ZrPtSi2 (Pmma)

This crystal was derived from TiPtSi2 (Pmc21; itself made from TiSi by substitution) by replacing Ti by Zr.

Structure relaxed by LDA in the program VASP. Relaxed separately: the machine-learned potential PET-OMat-S.

Computing times, on virtual CPUs of a shared server
Method | k-points | One run
LDA (VASP) | 9×8×5 | 1.9 min on 1 CPU
PET-OMat-S | n/a | under 1 s on 1 CPU
One run is the wall time to compute the 8-atom cell from scratch, at fixed geometry with those k-points, plus any analysis of its bands, orbitals and charges, which differs between methods.

The density of states is a broadened average over interpolated bands, and can be 20% or more from the value at the Fermi level itself.

Property | Method and value
Formation energy (eV/atom) | LDA gives −0.744, PET-OMat-S gives −0.686
Volume per atom (Å³) | LDA gives 15.89, PET-OMat-S gives 16.63
Bulk modulus (GPa) | PET-OMat-S gives 130
Density of states within 0.4 eV of E_F (states/eV per atom) | LDA gives 0.52

It has no band gap in LDA, and the states at the Fermi level are mainly Zr d and Pt d.

At 0 K, PET-OMat-S finds it unstable, with imaginary vibration in a supercell of 32 atoms (down to 60i cm⁻¹).

The crystal is orthorhombic, Pmma (No. 51), with a = 7.322 Å, b = 3.638 Å, c = 4.771 Å. Its sites are Si 2e (1/4, 0, 0.441), 2f (3/4, 1/2, 0.155); Zr 2a (0, 0, 0); Pt 2d (0, 1/2, 1/2).